Relaxed structures: Cs2AuInCl6

In Cs2AuInCl6 at 4 GPa, every In atom was replaced by Al or Sc. Each began in the structure of Cs2AuInCl6, and the atoms and the lattice relaxed at 4 GPa within its symmetry.

Cs2AuScCl6 (Pmn21), at 4 GPa, relaxed in PBE (VASP):
{"group": "Pmn2_1", "cell": {"a": 3.91, "b": 9.004, "c": 15.192}, "sites": [["Au", "2a", 0, 0.0337, 0.0776], ["Cl", "2a", 0, 0.0611, 0.2318], ["Cl", "2a", 0, 0.2926, 0.5965], ["Cl", "2a", 0, 0.4439, 0.9887], ["Cl", "2a", 0, 0.5061, 0.3061], ["Cl", "2a", 0, 0.778, 0.8986], ["Cl", "2a", 0, 0.9265, 0.4758], ["Cs", "2a", 0, 0.1918, 0.8135], ["Cs", "2a", 0, 0.6656, 0.6628], ["Sc", "2a", 0, 0.3763, 0.4485]]}
